Relaxed structures: B7P2Bi3Sb2

Hydrostatic pressure was applied to B7P2Bi3Sb2. The atoms and the lattice relaxed at each pressure.

B7P2Bi3Sb2 (R3m), relaxed in r2SCAN+D3(BJ)-ATM:
{"group": "R3m", "cell": {"a": 3.639, "c": 62.553}, "sites": [["B", "3a", 0, 0, 0.11], ["B", "3a", 0, 0, 0.251], ["B", "3a", 0, 0, 0.395], ["B", "3a", 0, 0, 0.5326], ["B", "3a", 0, 0, 0.6761], ["B", "3a", 0, 0, 0.8173], ["B", "3a", 0, 0, 0.9693], ["Bi", "3a", 0, 0, 0.2884], ["Bi", "3a", 0, 0, 0.5705], ["Bi", "3a", 0, 0, 0.7142], ["P", "3a", 0, 0, 0], ["P", "3a", 0, 0, 0.141], ["Sb", "3a", 0, 0, 0.4307], ["Sb", "3a", 0, 0, 0.8538]]}

B7P2Bi3Sb2 (R3m), at 2.5 GPa, relaxed in r2SCAN:
{"group": "R3m", "cell": {"a": 3.623, "c": 62.309}, "sites": [["B", "3a", 0, 0, 0.11], ["B", "3a", 0, 0, 0.2511], ["B", "3a", 0, 0, 0.395], ["B", "3a", 0, 0, 0.5326], ["B", "3a", 0, 0, 0.6761], ["B", "3a", 0, 0, 0.8173], ["B", "3a", 0, 0, 0.9694], ["Bi", "3a", 0, 0, 0.2884], ["Bi", "3a", 0, 0, 0.5704], ["Bi", "3a", 0, 0, 0.7142], ["P", "3a", 0, 0, 0.0001], ["P", "3a", 0, 0, 0.1411], ["Sb", "3a", 0, 0, 0.4307], ["Sb", "3a", 0, 0, 0.8538]]}

B7P2Bi3Sb2 (R3m), at 2.5 GPa, relaxed in PBEsol:
{"group": "R3m", "cell": {"a": 3.601, "c": 62.004}, "sites": [["B", "3a", 0, 0, 0.0306], ["B", "3a", 0, 0, 0.1828], ["B", "3a", 0, 0, 0.324], ["B", "3a", 0, 0, 0.4674], ["B", "3a", 0, 0, 0.605], ["B", "3a", 0, 0, 0.7489], ["B", "3a", 0, 0, 0.8899], ["Bi", "3a", 0, 0, 0.2859], ["Bi", "3a", 0, 0, 0.4296], ["Bi", "3a", 0, 0, 0.7116], ["P", "3a", 0, 0, 0.8588], ["P", "3a", 0, 0, 0.9998], ["Sb", "3a", 0, 0, 0.1463], ["Sb", "3a", 0, 0, 0.5693]]}

B7P2Bi3Sb2 (R3m), at 2.5 GPa, relaxed in HSE06:
{"group": "R3m", "cell": {"a": 3.605, "c": 62.008}, "sites": [["B", "3a", 0, 0, 0.11], ["B", "3a", 0, 0, 0.2511], ["B", "3a", 0, 0, 0.3948], ["B", "3a", 0, 0, 0.5327], ["B", "3a", 0, 0, 0.6761], ["B", "3a", 0, 0, 0.8173], ["B", "3a", 0, 0, 0.9692], ["Bi", "3a", 0, 0, 0.2884], ["Bi", "3a", 0, 0, 0.5705], ["Bi", "3a", 0, 0, 0.7141], ["P", "3a", 0, 0, 0.0001], ["P", "3a", 0, 0, 0.1411], ["Sb", "3a", 0, 0, 0.4306], ["Sb", "3a", 0, 0, 0.8538]]}

B7P2Bi3Sb2 (R3m), at 5 GPa, relaxed in r2SCAN:
{"group": "R3m", "cell": {"a": 3.596, "c": 61.904}, "sites": [["B", "3a", 0, 0, 0.1101], ["B", "3a", 0, 0, 0.2511], ["B", "3a", 0, 0, 0.395], ["B", "3a", 0, 0, 0.5326], ["B", "3a", 0, 0, 0.6761], ["B", "3a", 0, 0, 0.8173], ["B", "3a", 0, 0, 0.9694], ["Bi", "3a", 0, 0, 0.2884], ["Bi", "3a", 0, 0, 0.5704], ["Bi", "3a", 0, 0, 0.7141], ["P", "3a", 0, 0, 0.0001], ["P", "3a", 0, 0, 0.1411], ["Sb", "3a", 0, 0, 0.4307], ["Sb", "3a", 0, 0, 0.8537]]}

B7P2Bi3Sb2 (R3m), at 5 GPa, relaxed in PBEsol:
{"group": "R3m", "cell": {"a": 3.575, "c": 61.604}, "sites": [["B", "3a", 0, 0, 0.1101], ["B", "3a", 0, 0, 0.2511], ["B", "3a", 0, 0, 0.395], ["B", "3a", 0, 0, 0.5326], ["B", "3a", 0, 0, 0.676], ["B", "3a", 0, 0, 0.8171], ["B", "3a", 0, 0, 0.9694], ["Bi", "3a", 0, 0, 0.2883], ["Bi", "3a", 0, 0, 0.5703], ["Bi", "3a", 0, 0, 0.714], ["P", "3a", 0, 0, 0.0003], ["P", "3a", 0, 0, 0.1412], ["Sb", "3a", 0, 0, 0.4307], ["Sb", "3a", 0, 0, 0.8536]]}

B7P2Bi3Sb2 (R3m), at 5 GPa, relaxed in HSE06:
{"group": "R3m", "cell": {"a": 3.581, "c": 61.622}, "sites": [["B", "3a", 0, 0, 0.0308], ["B", "3a", 0, 0, 0.1827], ["B", "3a", 0, 0, 0.3239], ["B", "3a", 0, 0, 0.4672], ["B", "3a", 0, 0, 0.6051], ["B", "3a", 0, 0, 0.7489], ["B", "3a", 0, 0, 0.89], ["Bi", "3a", 0, 0, 0.2859], ["Bi", "3a", 0, 0, 0.4295], ["Bi", "3a", 0, 0, 0.7117], ["P", "3a", 0, 0, 0.8588], ["P", "3a", 0, 0, 0.9999], ["Sb", "3a", 0, 0, 0.1462], ["Sb", "3a", 0, 0, 0.5694]]}

B7P2Bi3Sb2 (R3m), at 7.5 GPa, relaxed in r2SCAN:
{"group": "R3m", "cell": {"a": 3.572, "c": 61.535}, "sites": [["B", "3a", 0, 0, 0.0306], ["B", "3a", 0, 0, 0.1828], ["B", "3a", 0, 0, 0.324], ["B", "3a", 0, 0, 0.4674], ["B", "3a", 0, 0, 0.605], ["B", "3a", 0, 0, 0.7489], ["B", "3a", 0, 0, 0.8899], ["Bi", "3a", 0, 0, 0.2859], ["Bi", "3a", 0, 0, 0.4296], ["Bi", "3a", 0, 0, 0.7117], ["P", "3a", 0, 0, 0.8588], ["P", "3a", 0, 0, 0.9998], ["Sb", "3a", 0, 0, 0.1463], ["Sb", "3a", 0, 0, 0.5693]]}

B7P2Bi3Sb2 (R3m), at 7.5 GPa, relaxed in PBEsol:
{"group": "R3m", "cell": {"a": 3.552, "c": 61.242}, "sites": [["B", "3a", 0, 0, 0.1102], ["B", "3a", 0, 0, 0.2512], ["B", "3a", 0, 0, 0.395], ["B", "3a", 0, 0, 0.5326], ["B", "3a", 0, 0, 0.676], ["B", "3a", 0, 0, 0.8171], ["B", "3a", 0, 0, 0.9695], ["Bi", "3a", 0, 0, 0.2883], ["Bi", "3a", 0, 0, 0.5702], ["Bi", "3a", 0, 0, 0.714], ["P", "3a", 0, 0, 0.0003], ["P", "3a", 0, 0, 0.1413], ["Sb", "3a", 0, 0, 0.4307], ["Sb", "3a", 0, 0, 0.8536]]}

B7P2Bi3Sb2 (R3m), at 7.5 GPa, relaxed in r2SCAN+D3(BJ)-ATM:
{"group": "R3m", "cell": {"a": 3.561, "c": 61.361}, "sites": [["B", "3a", 0, 0, 0.1101], ["B", "3a", 0, 0, 0.2511], ["B", "3a", 0, 0, 0.395], ["B", "3a", 0, 0, 0.5327], ["B", "3a", 0, 0, 0.676], ["B", "3a", 0, 0, 0.8172], ["B", "3a", 0, 0, 0.9694], ["Bi", "3a", 0, 0, 0.2883], ["Bi", "3a", 0, 0, 0.5704], ["Bi", "3a", 0, 0, 0.714], ["P", "3a", 0, 0, 0.0002], ["P", "3a", 0, 0, 0.1412], ["Sb", "3a", 0, 0, 0.4307], ["Sb", "3a", 0, 0, 0.8537]]}

B7P2Bi3Sb2 (R3m), at 7.5 GPa, relaxed in HSE06:
{"group": "R3m", "cell": {"a": 3.558, "c": 61.268}, "sites": [["B", "3a", 0, 0, 0.0307], ["B", "3a", 0, 0, 0.1827], ["B", "3a", 0, 0, 0.324], ["B", "3a", 0, 0, 0.4672], ["B", "3a", 0, 0, 0.6051], ["B", "3a", 0, 0, 0.7489], ["B", "3a", 0, 0, 0.89], ["Bi", "3a", 0, 0, 0.286], ["Bi", "3a", 0, 0, 0.4296], ["Bi", "3a", 0, 0, 0.7117], ["P", "3a", 0, 0, 0.8588], ["P", "3a", 0, 0, 0.9998], ["Sb", "3a", 0, 0, 0.1462], ["Sb", "3a", 0, 0, 0.5694]]}
